Relaxed structures: FeNiGa2

In FeNiGa2, one Ga atom in 16 was replaced by Al, Si or Zn. All runs used one cell of 32 atoms, in which the atoms and the lattice relaxed.

FeNiGa2 (P4/mmm), relaxed in r2SCAN:
{"group": "P4/mmm", "cell": {"a": 4.001, "c": 2.928}, "sites": [["Fe", "1a", 0, 0, 0], ["Ga", "2e", 0, 0.5, 0.5], ["Ni", "1c", 0.5, 0.5, 0]]}

FeNiGa2 (P4/mmm), relaxed in r2SCAN+rVV10:
{"group": "P4/mmm", "cell": {"a": 3.988, "c": 2.919}, "sites": [["Fe", "1a", 0, 0, 0], ["Ga", "2e", 0, 0.5, 0.5], ["Ni", "1c", 0.5, 0.5, 0]]}

Al substituting for Ga in FeNiGa2 (P4/mmm), 1 in 16, relaxed in r2SCAN:
{"group": "Immm", "cell": {"a": 7.994, "b": 7.998, "c": 11.712}, "sites": [["Al", "2d", 0, 0.5, 0], ["Fe", "8l", 0, 0.2488, 0.1253], ["Fe", "8l", 0, 0.2503, 0.375], ["Ga", "2a", 0, 0, 0], ["Ga", "2b", 0, 0.5, 0.5], ["Ga", "2c", 0, 0, 0.5], ["Ga", "4i", 0, 0, 0.2503], ["Ga", "4j", 0, 0.5, 0.2484], ["Ga", "8k", 0.25, 0.25, 0.25], ["Ga", "8n", 0.2487, 0.2514, 0], ["Ni", "8m", 0.2496, 0.5, 0.3751], ["Ni", "8m", 0.2497, 0.5, 0.1249]]}

Al substituting for Ga in FeNiGa2 (P4/mmm), 1 in 16, relaxed in PBEsol:
{"group": "Immm", "cell": {"a": 8.005, "b": 8.009, "c": 11.628}, "sites": [["Al", "2a", 0, 0, 0], ["Fe", "8l", 0, 0.2496, 0.3751], ["Fe", "8l", 0, 0.2516, 0.1254], ["Ga", "2b", 0, 0.5, 0.5], ["Ga", "2c", 0, 0, 0.5], ["Ga", "2d", 0, 0.5, 0], ["Ga", "4i", 0, 0, 0.2484], ["Ga", "4j", 0, 0.5, 0.2503], ["Ga", "8k", 0.25, 0.25, 0.25], ["Ga", "8n", 0.2487, 0.2486, 0], ["Ni", "8m", 0.2495, 0, 0.3752], ["Ni", "8m", 0.2498, 0, 0.125]]}

Al substituting for Ga in FeNiGa2 (P4/mmm), 1 in 16, relaxed in r2SCAN+rVV10:
{"group": "Immm", "cell": {"a": 7.969, "b": 7.973, "c": 11.676}, "sites": [["Al", "2d", 0, 0.5, 0], ["Fe", "8l", 0, 0.2487, 0.1253], ["Fe", "8l", 0, 0.2504, 0.375], ["Ga", "2a", 0, 0, 0], ["Ga", "2b", 0, 0.5, 0.5], ["Ga", "2c", 0, 0, 0.5], ["Ga", "4i", 0, 0, 0.2503], ["Ga", "4j", 0, 0.5, 0.2485], ["Ga", "8k", 0.25, 0.25, 0.25], ["Ga", "8n", 0.2487, 0.2513, 0], ["Ni", "8m", 0.2496, 0.5, 0.3751], ["Ni", "8m", 0.2498, 0.5, 0.1249]]}

Si substituting for Ga in FeNiGa2 (P4/mmm), 1 in 16, relaxed in r2SCAN:
{"group": "Immm", "cell": {"a": 7.99, "b": 8.011, "c": 11.638}, "sites": [["Fe", "8m", 0.2426, 0, 0.1215], ["Fe", "8m", 0.2491, 0.5, 0.1257], ["Ga", "2b", 0, 0.5, 0.5], ["Ga", "2c", 0, 0, 0.5], ["Ga", "2d", 0, 0.5, 0], ["Ga", "4i", 0, 0, 0.2518], ["Ga", "4j", 0, 0.5, 0.2503], ["Ga", "8k", 0.25, 0.25, 0.25], ["Ga", "8n", 0.2487, 0.2483, 0.5], ["Ni", "8l", 0, 0.2448, 0.1222], ["Ni", "8l", 0, 0.2514, 0.3748], ["Si", "2a", 0, 0, 0]]}

Si substituting for Ga in FeNiGa2 (P4/mmm), 1 in 16, relaxed in PBEsol:
{"group": "Immm", "cell": {"a": 8.003, "b": 8.026, "c": 11.548}, "sites": [["Fe", "8m", 0.2425, 0, 0.1215], ["Fe", "8m", 0.249, 0.5, 0.1257], ["Ga", "2b", 0, 0.5, 0.5], ["Ga", "2c", 0, 0, 0.5], ["Ga", "2d", 0, 0.5, 0], ["Ga", "4i", 0, 0, 0.2519], ["Ga", "4j", 0, 0.5, 0.2504], ["Ga", "8k", 0.25, 0.25, 0.25], ["Ga", "8n", 0.2487, 0.2482, 0.5], ["Ni", "8l", 0, 0.2449, 0.1224], ["Ni", "8l", 0, 0.2515, 0.3748], ["Si", "2a", 0, 0, 0]]}

Si substituting for Ga in FeNiGa2 (P4/mmm), 1 in 16, relaxed in r2SCAN+rVV10:
{"group": "Immm", "cell": {"a": 7.965, "b": 7.986, "c": 11.604}, "sites": [["Fe", "8m", 0.2428, 0, 0.1216], ["Fe", "8m", 0.2491, 0.5, 0.1257], ["Ga", "2b", 0, 0.5, 0.5], ["Ga", "2c", 0, 0, 0.5], ["Ga", "2d", 0, 0.5, 0], ["Ga", "4i", 0, 0, 0.2518], ["Ga", "4j", 0, 0.5, 0.2504], ["Ga", "8k", 0.25, 0.25, 0.25], ["Ga", "8n", 0.2487, 0.2483, 0.5], ["Ni", "8l", 0, 0.245, 0.1223], ["Ni", "8l", 0, 0.2513, 0.3748], ["Si", "2a", 0, 0, 0]]}

Zn substituting for Ga in FeNiGa2 (P4/mmm), 1 in 16, relaxed in r2SCAN:
{"group": "Immm", "cell": {"a": 7.973, "b": 7.987, "c": 11.76}, "sites": [["Fe", "8l", 0, 0.2468, 0.1266], ["Fe", "8l", 0, 0.2506, 0.3755], ["Ga", "2a", 0, 0, 0], ["Ga", "2b", 0, 0.5, 0.5], ["Ga", "2c", 0, 0, 0.5], ["Ga", "4i", 0, 0, 0.2507], ["Ga", "4j", 0, 0.5, 0.2479], ["Ga", "8k", 0.25, 0.25, 0.25], ["Ga", "8n", 0.2475, 0.2521, 0], ["Ni", "8m", 0.249, 0, 0.3746], ["Ni", "8m", 0.2492, 0.5, 0.3751], ["Zn", "2d", 0, 0.5, 0]]}

Zn substituting for Ga in FeNiGa2 (P4/mmm), 1 in 16, relaxed in PBEsol:
{"group": "Immm", "cell": {"a": 7.975, "b": 7.989, "c": 11.692}, "sites": [["Fe", "8l", 0, 0.2468, 0.1266], ["Fe", "8l", 0, 0.2507, 0.3755], ["Ga", "2a", 0, 0, 0], ["Ga", "2b", 0, 0.5, 0.5], ["Ga", "2c", 0, 0, 0.5], ["Ga", "4i", 0, 0, 0.2508], ["Ga", "4j", 0, 0.5, 0.2479], ["Ga", "8k", 0.25, 0.25, 0.25], ["Ga", "8n", 0.2474, 0.2521, 0], ["Ni", "8m", 0.2491, 0.5, 0.3752], ["Ni", "8m", 0.2492, 0, 0.3747], ["Zn", "2d", 0, 0.5, 0]]}

Zn substituting for Ga in FeNiGa2 (P4/mmm), 1 in 16, relaxed in r2SCAN+rVV10:
{"group": "Immm", "cell": {"a": 7.948, "b": 7.962, "c": 11.721}, "sites": [["Fe", "8l", 0, 0.2469, 0.1266], ["Fe", "8l", 0, 0.2506, 0.3755], ["Ga", "2a", 0, 0, 0], ["Ga", "2b", 0, 0.5, 0.5], ["Ga", "2c", 0, 0, 0.5], ["Ga", "4i", 0, 0, 0.2507], ["Ga", "4j", 0, 0.5, 0.2479], ["Ga", "8k", 0.25, 0.25, 0.25], ["Ga", "8n", 0.2475, 0.252, 0], ["Ni", "8m", 0.249, 0, 0.3747], ["Ni", "8m", 0.2492, 0.5, 0.3751], ["Zn", "2d", 0, 0.5, 0]]}
